Computed properties of ReSSe (Pm)

ReSSe was modelled from WSSe (Pm; itself made from WSe2 by substitution) by replacing W by Re.

We optimised the atoms and lattice with plane-wave r2SCAN+D3(BJ) in VASP, keeping the symmetry.

Computing times, on virtual CPUs of a shared Intel Xeon server
Method | k-points | One run
r2SCAN+D3(BJ) (VASP) | 5×9×2 | not given
r2SCAN+D3(BJ) (GPAW) | 5×9×2 | 3.1 min on 8 CPUs
r2SCAN (GPAW) | 5×9×2 | 2.9 min on 8 CPUs
One run is the wall time to compute the 12-atom cell from scratch, at fixed geometry with those k-points, plus any analysis of its bands, orbitals and charges, which differs between methods.

The formation energy's elemental references include the S8 molecule. The density of states is a broadened average over interpolated bands, and can be 20% or more from the value at the Fermi level itself.

The crystal is monoclinic (Pm). Its primitive cell in extended XYZ format, in Å:
12
Lattice="0.0215 0 -5.8562 0 3.0828 0 12.7483 0 -0.1455" pbc="T T T"
S 8.235 1.541 -5.153
S 1.484 1.541 -0.947
S 11.198 0 -2.142
S 7.912 0 -2.146
Se 11.104 1.541 -5.151
Se 4.993 1.541 -0.904
Se 4.637 0 -3.767
Se 1.652 0 -3.786
Re 9.556 1.541 -1.378
Re 3.152 1.541 -5.127
Re 9.561 0 -3.841
Re 3.136 0 -1.667

Property | r2SCAN+D3(BJ)
Formation energy (eV/atom) | −0.372
Volume per atom (Å³) | 19.18
Density of states within 0.4 eV of E_F (states/eV per atom) | 0.28

It has no band gap in r2SCAN+D3(BJ), and the states at the Fermi level are mainly Re d.